Relaxed structures: Cd5HgS5Se

In Cd5HgS5Se at 0.5 GPa, every Hg atom was replaced by Mg, Mn, Sn or Pb. Each began in the structure of Cd5HgS5Se, and the atoms and the lattice relaxed at 0.5 GPa within its symmetry.

Cd5HgS5Se (P3m1), at 0.5 GPa, relaxed in r2SCAN+rVV10:
{"group": "P3m1", "cell": {"a": 4.166, "c": 20.339}, "sites": [["Cd", "1a", 0, 0, 0.1683], ["Cd", "1a", 0, 0, 0.4961], ["Cd", "1c", "2/3", "1/3", 0.0045], ["Cd", "1c", "2/3", "1/3", 0.3322], ["Cd", "1c", "2/3", "1/3", 0.6598], ["Hg", "1a", 0, 0, 0.8385], ["S", "1a", 0, 0, 0.0437], ["S", "1a", 0, 0, 0.3716], ["S", "1c", "2/3", "1/3", 0.2077], ["S", "1c", "2/3", "1/3", 0.5355], ["S", "1c", "2/3", "1/3", 0.8799], ["Se", "1a", 0, 0, 0.7082]]}

Cd5MgS5Se (P3m1), at 0.5 GPa, relaxed in r2SCAN+rVV10:
{"group": "P3m1", "cell": {"a": 4.137, "c": 20.21}, "sites": [["Cd", "1a", 0, 0, 0.1659], ["Cd", "1a", 0, 0, 0.498], ["Cd", "1c", "2/3", "1/3", 0.3319], ["Cd", "1c", "2/3", "1/3", 0.6635], ["Cd", "1c", "2/3", "1/3", 0.9994], ["Mg", "1a", 0, 0, 0.8409], ["S", "1a", 0, 0, 0.0406], ["S", "1a", 0, 0, 0.3726], ["S", "1c", "2/3", "1/3", 0.2066], ["S", "1c", "2/3", "1/3", 0.5386], ["S", "1c", "2/3", "1/3", 0.8739], ["Se", "1a", 0, 0, 0.7141]]}

Cd5MnS5Se (P3m1), at 0.5 GPa, spin-polarized, relaxed in r2SCAN:
{"group": "P3m1", "cell": {"a": 4.151, "c": 20.254}, "sites": [["Cd", "1a", 0, 0, 0.1652], ["Cd", "1a", 0, 0, 0.4985], ["Cd", "1c", "2/3", "1/3", 0.3318], ["Cd", "1c", "2/3", "1/3", 0.6647], ["Cd", "1c", "2/3", "1/3", 0.9982], ["Mn", "1a", 0, 0, 0.8412], ["S", "1a", 0, 0, 0.0396], ["S", "1a", 0, 0, 0.3729], ["S", "1c", "2/3", "1/3", 0.2062], ["S", "1c", "2/3", "1/3", 0.5396], ["S", "1c", "2/3", "1/3", 0.8724], ["Se", "1a", 0, 0, 0.7157]]}

Cd5MnS5Se (P3m1), at 0.5 GPa, spin-polarized, relaxed in PBE:
{"group": "P3m1", "cell": {"a": 4.177, "c": 20.395}, "sites": [["Cd", "1a", 0, 0, 0.1645], ["Cd", "1a", 0, 0, 0.4988], ["Cd", "1c", "2/3", "1/3", 0.3316], ["Cd", "1c", "2/3", "1/3", 0.6655], ["Cd", "1c", "2/3", "1/3", 0.997], ["Mn", "1a", 0, 0, 0.8417], ["S", "1a", 0, 0, 0.0388], ["S", "1a", 0, 0, 0.3732], ["S", "1c", "2/3", "1/3", 0.206], ["S", "1c", "2/3", "1/3", 0.5403], ["S", "1c", "2/3", "1/3", 0.8712], ["Se", "1a", 0, 0, 0.7173]]}

Cd5MnS5Se (P3m1), at 0.5 GPa, spin-polarized, relaxed in r2SCAN+rVV10:
{"group": "P3m1", "cell": {"a": 4.131, "c": 20.167}, "sites": [["Cd", "1a", 0, 0, 0.1651], ["Cd", "1a", 0, 0, 0.4984], ["Cd", "1c", "2/3", "1/3", 0.3318], ["Cd", "1c", "2/3", "1/3", 0.6647], ["Cd", "1c", "2/3", "1/3", 0.998], ["Mn", "1a", 0, 0, 0.8414], ["S", "1a", 0, 0, 0.0396], ["S", "1a", 0, 0, 0.3729], ["S", "1c", "2/3", "1/3", 0.2063], ["S", "1c", "2/3", "1/3", 0.5396], ["S", "1c", "2/3", "1/3", 0.8723], ["Se", "1a", 0, 0, 0.7159]]}

Cd5SnS5Se (P3m1), at 0.5 GPa, relaxed in r2SCAN:
{"group": "P3m1", "cell": {"a": 4.191, "c": 21.271}, "sites": [["Cd", "1a", 0, 0, 0.1755], ["Cd", "1a", 0, 0, 0.4889], ["Cd", "1c", "2/3", "1/3", 0.0189], ["Cd", "1c", "2/3", "1/3", 0.3322], ["Cd", "1c", "2/3", "1/3", 0.6448], ["S", "1a", 0, 0, 0.0545], ["S", "1a", 0, 0, 0.3681], ["S", "1c", "2/3", "1/3", 0.2113], ["S", "1c", "2/3", "1/3", 0.5246], ["S", "1c", "2/3", "1/3", 0.8978], ["Se", "1a", 0, 0, 0.6921], ["Sn", "1a", 0, 0, 0.8373]]}

Cd5SnS5Se (P3m1), at 0.5 GPa, relaxed in PBE:
{"group": "P3m1", "cell": {"a": 4.228, "c": 21.404}, "sites": [["Cd", "1a", 0, 0, 0.1749], ["Cd", "1a", 0, 0, 0.4894], ["Cd", "1c", "2/3", "1/3", 0.018], ["Cd", "1c", "2/3", "1/3", 0.3321], ["Cd", "1c", "2/3", "1/3", 0.6457], ["S", "1a", 0, 0, 0.0539], ["S", "1a", 0, 0, 0.3684], ["S", "1c", "2/3", "1/3", 0.2111], ["S", "1c", "2/3", "1/3", 0.5254], ["S", "1c", "2/3", "1/3", 0.8967], ["Se", "1a", 0, 0, 0.6931], ["Sn", "1a", 0, 0, 0.8373]]}

Cd5SnS5Se (P3m1), at 0.5 GPa, relaxed in r2SCAN+rVV10:
{"group": "P3m1", "cell": {"a": 4.168, "c": 21.194}, "sites": [["Cd", "1a", 0, 0, 0.1754], ["Cd", "1a", 0, 0, 0.4888], ["Cd", "1c", "2/3", "1/3", 0.0189], ["Cd", "1c", "2/3", "1/3", 0.3321], ["Cd", "1c", "2/3", "1/3", 0.6446], ["S", "1a", 0, 0, 0.0547], ["S", "1a", 0, 0, 0.3681], ["S", "1c", "2/3", "1/3", 0.2114], ["S", "1c", "2/3", "1/3", 0.5246], ["S", "1c", "2/3", "1/3", 0.898], ["Se", "1a", 0, 0, 0.6923], ["Sn", "1a", 0, 0, 0.8369]]}

Cd5PbS5Se (P3m1), at 0.5 GPa, relaxed in r2SCAN:
{"group": "P3m1", "cell": {"a": 4.206, "c": 21.284}, "sites": [["Cd", "1a", 0, 0, 0.1761], ["Cd", "1a", 0, 0, 0.4884], ["Cd", "1c", "2/3", "1/3", 0.0203], ["Cd", "1c", "2/3", "1/3", 0.3322], ["Cd", "1c", "2/3", "1/3", 0.6437], ["Pb", "1a", 0, 0, 0.8367], ["S", "1a", 0, 0, 0.0554], ["S", "1a", 0, 0, 0.3677], ["S", "1c", "2/3", "1/3", 0.2116], ["S", "1c", "2/3", "1/3", 0.5237], ["S", "1c", "2/3", "1/3", 0.8997], ["Se", "1a", 0, 0, 0.6905]]}

Cd5PbS5Se (P3m1), at 0.5 GPa, relaxed in PBE:
{"group": "P3m1", "cell": {"a": 4.242, "c": 21.44}, "sites": [["Cd", "1a", 0, 0, 0.1757], ["Cd", "1a", 0, 0, 0.4887], ["Cd", "1c", "2/3", "1/3", 0.0195], ["Cd", "1c", "2/3", "1/3", 0.3322], ["Cd", "1c", "2/3", "1/3", 0.6444], ["Pb", "1a", 0, 0, 0.8367], ["S", "1a", 0, 0, 0.0549], ["S", "1a", 0, 0, 0.368], ["S", "1c", "2/3", "1/3", 0.2114], ["S", "1c", "2/3", "1/3", 0.5243], ["S", "1c", "2/3", "1/3", 0.8989], ["Se", "1a", 0, 0, 0.6912]]}

Cd5PbS5Se (P3m1), at 0.5 GPa, relaxed in r2SCAN+rVV10:
{"group": "P3m1", "cell": {"a": 4.183, "c": 21.204}, "sites": [["Cd", "1a", 0, 0, 0.1761], ["Cd", "1a", 0, 0, 0.4883], ["Cd", "1c", "2/3", "1/3", 0.0203], ["Cd", "1c", "2/3", "1/3", 0.3322], ["Cd", "1c", "2/3", "1/3", 0.6435], ["Pb", "1a", 0, 0, 0.8363], ["S", "1a", 0, 0, 0.0556], ["S", "1a", 0, 0, 0.3678], ["S", "1c", "2/3", "1/3", 0.2117], ["S", "1c", "2/3", "1/3", 0.5237], ["S", "1c", "2/3", "1/3", 0.8999], ["Se", "1a", 0, 0, 0.6907]]}
